Relaxed structures: AgCuO

In AgCuO, every Ag atom was replaced by Li, Na or Au. Each began in the structure of AgCuO, and the atoms and the lattice relaxed within its symmetry.

LiCuO (Cmme), unstable to distortion according to a learned potential, relaxed in PBE (VASP):
{"group": "Cmme", "cell": {"a": 5.681, "b": 6.096, "c": 4.415}, "sites": [["Cu", "4e", 0.25, 0.25, 0], ["Li", "4d", 0, 0, 0.5], ["O", "4g", 0, 0.25, 0.7319]]}

NaCuO (Cmme), held on the lattice of AgCuO, relaxed in PBE (VASP):
{"group": "Cmme", "cell": {"a": 6.065, "b": 7.428, "c": 4.219}, "sites": [["Cu", "4e", 0.25, 0.25, 0], ["Na", "4d", 0, 0, 0.5], ["O", "4g", 0, 0.25, 0.7677]]}
